Relaxed structures: Ca3PbH2

In Ca3PbH2, every Ca atom was replaced by Mg or Sr. Each began in the structure of Ca3PbH2, and the atoms and the lattice relaxed within its symmetry.

Ca3PbH2 (Cmcm), relaxed in r2SCAN (our DFT code):
{"group": "Cmcm", "cell": {"a": 8.886, "b": 11.415, "c": 5.266}, "sites": [["Ca", "4c", 0, 0.1084, 0.75], ["Ca", "8g", 0.2033, 0.3893, 0.75], ["H", "8e", 0.1515, 0, 0], ["Pb", "4c", 0, 0.3072, 0.25]]}

Ca3PbH2 (Cmcm), relaxed in PBEsol (our DFT code):
{"group": "Cmcm", "cell": {"a": 8.779, "b": 11.262, "c": 5.25}, "sites": [["Ca", "4c", 0, 0.109, 0.75], ["Ca", "8g", 0.2038, 0.3895, 0.75], ["H", "8e", 0.1508, 0, 0], ["Pb", "4c", 0, 0.3092, 0.25]]}

Ca3PbH2 (Cmcm), relaxed in WC (GPAW):
{"group": "Cmcm", "cell": {"a": 8.792, "b": 11.271, "c": 5.243}, "sites": [["Ca", "4c", 0, 0.1089, 0.75], ["Ca", "8g", 0.2036, 0.3894, 0.75], ["H", "8e", 0.151, 0, 0], ["Pb", "4c", 0, 0.3088, 0.25]]}

Ca3PbH2 (Cmcm), relaxed in r2SCAN+SOC (our DFT code):
{"group": "Cmcm", "cell": {"a": 8.881, "b": 11.412, "c": 5.249}, "sites": [["Ca", "4c", 0, 0.1085, 0.75], ["Ca", "8g", 0.2032, 0.3889, 0.75], ["H", "8e", 0.1518, 0, 0], ["Pb", "4c", 0, 0.3066, 0.25]]}

Ca3PbH2 (Cmcm), relaxed in HISS (our DFT code):
{"group": "Cmcm", "cell": {"a": 8.927, "b": 11.458, "c": 5.264}, "sites": [["Ca", "4c", 0, 0.1083, 0.75], ["Ca", "8g", 0.2038, 0.3891, 0.75], ["H", "8e", 0.1515, 0, 0], ["Pb", "4c", 0, 0.3069, 0.25]]}

Ca3PbH2 (Cmcm), relaxed in HSE06 (our DFT code):
{"group": "Cmcm", "cell": {"a": 8.921, "b": 11.444, "c": 5.277}, "sites": [["Ca", "4c", 0, 0.1085, 0.75], ["Ca", "8g", 0.2038, 0.3892, 0.75], ["H", "8e", 0.1513, 0, 0], ["Pb", "4c", 0, 0.3076, 0.25]]}

Mg3PbH2 (Cmcm), relaxed in PBEsol (our DFT code):
{"group": "Cmcm", "cell": {"a": 8.022, "b": 10.141, "c": 4.715}, "sites": [["H", "8e", 0.1496, 0, 0], ["Mg", "4c", 0, 0.1106, 0.75], ["Mg", "8g", 0.2118, 0.3877, 0.75], ["Pb", "4c", 0, 0.315, 0.25]]}

Mg3PbH2 (Cmcm), relaxed in r2SCAN+SOC (our DFT code):
{"group": "Cmcm", "cell": {"a": 7.986, "b": 10.254, "c": 4.673}, "sites": [["H", "8e", 0.1516, 0, 0], ["Mg", "4c", 0, 0.1085, 0.75], ["Mg", "8g", 0.2108, 0.3868, 0.75], ["Pb", "4c", 0, 0.3099, 0.25]]}

Mg3PbH2 (Cmcm), relaxed in HISS (our DFT code):
{"group": "Cmcm", "cell": {"a": 8.025, "b": 10.307, "c": 4.643}, "sites": [["H", "8e", 0.1512, 0, 0], ["Mg", "4c", 0, 0.1081, 0.75], ["Mg", "8g", 0.2118, 0.3868, 0.75], ["Pb", "4c", 0, 0.3101, 0.25]]}

Mg3PbH2 (Cmcm), relaxed in HSE06 (our DFT code):
{"group": "Cmcm", "cell": {"a": 8.044, "b": 10.299, "c": 4.661}, "sites": [["H", "8e", 0.1506, 0, 0], ["Mg", "4c", 0, 0.1089, 0.75], ["Mg", "8g", 0.2124, 0.387, 0.75], ["Pb", "4c", 0, 0.3116, 0.25]]}

Sr3PbH2 (Cmcm), relaxed in PBEsol (our DFT code):
{"group": "Cmcm", "cell": {"a": 9.444, "b": 12.186, "c": 5.536}, "sites": [["H", "8e", 0.1519, 0, 0], ["Pb", "4c", 0, 0.3052, 0.25], ["Sr", "4c", 0, 0.1096, 0.75], ["Sr", "8g", 0.2025, 0.3866, 0.75]]}

Sr3PbH2 (Cmcm), relaxed in WC (GPAW):
{"group": "Cmcm", "cell": {"a": 9.454, "b": 12.189, "c": 5.528}, "sites": [["H", "8e", 0.1521, 0, 0], ["Pb", "4c", 0, 0.3049, 0.25], ["Sr", "4c", 0, 0.1097, 0.75], ["Sr", "8g", 0.2022, 0.3865, 0.75]]}

Sr3PbH2 (Cmcm), relaxed in HISS (our DFT code):
{"group": "Cmcm", "cell": {"a": 9.58, "b": 12.378, "c": 5.556}, "sites": [["H", "8e", 0.1526, 0, 0], ["Pb", "4c", 0, 0.3031, 0.25], ["Sr", "4c", 0, 0.1089, 0.75], ["Sr", "8g", 0.2024, 0.3864, 0.75]]}

Sr3PbH2 (Cmcm), held on the lattice of Ca3PbH2, relaxed in r2SCAN (our DFT code):
{"group": "Cmcm", "cell": {"a": 8.884, "b": 11.413, "c": 5.268}, "sites": [["H", "8e", 0.1478, 0, 0], ["Pb", "4c", 0, 0.3111, 0.25], ["Sr", "4c", 0, 0.1172, 0.75], ["Sr", "8g", 0.1999, 0.3888, 0.75]]}

Sr3PbH2 (Cmcm), held on the lattice of Ca3PbH2, relaxed in PBEsol (our DFT code):
{"group": "Cmcm", "cell": {"a": 8.774, "b": 11.259, "c": 5.253}, "sites": [["H", "8e", 0.1469, 0, 0], ["Pb", "4c", 0, 0.3131, 0.25], ["Sr", "4c", 0, 0.1179, 0.75], ["Sr", "8g", 0.2007, 0.3886, 0.75]]}

Sr3PbH2 (Cmcm), held on the lattice of Ca3PbH2, relaxed in HISS (our DFT code):
{"group": "Cmcm", "cell": {"a": 8.925, "b": 11.455, "c": 5.265}, "sites": [["H", "8e", 0.1483, 0, 0], ["Pb", "4c", 0, 0.3105, 0.25], ["Sr", "4c", 0, 0.1165, 0.75], ["Sr", "8g", 0.1999, 0.3889, 0.75]]}

Sr3PbH2 (Cmcm), held on the lattice of Ca3PbH2, relaxed in HSE06 (our DFT code):
{"group": "Cmcm", "cell": {"a": 8.919, "b": 11.441, "c": 5.279}, "sites": [["H", "8e", 0.148, 0, 0], ["Pb", "4c", 0, 0.3112, 0.25], ["Sr", "4c", 0, 0.1167, 0.75], ["Sr", "8g", 0.2002, 0.3888, 0.75]]}
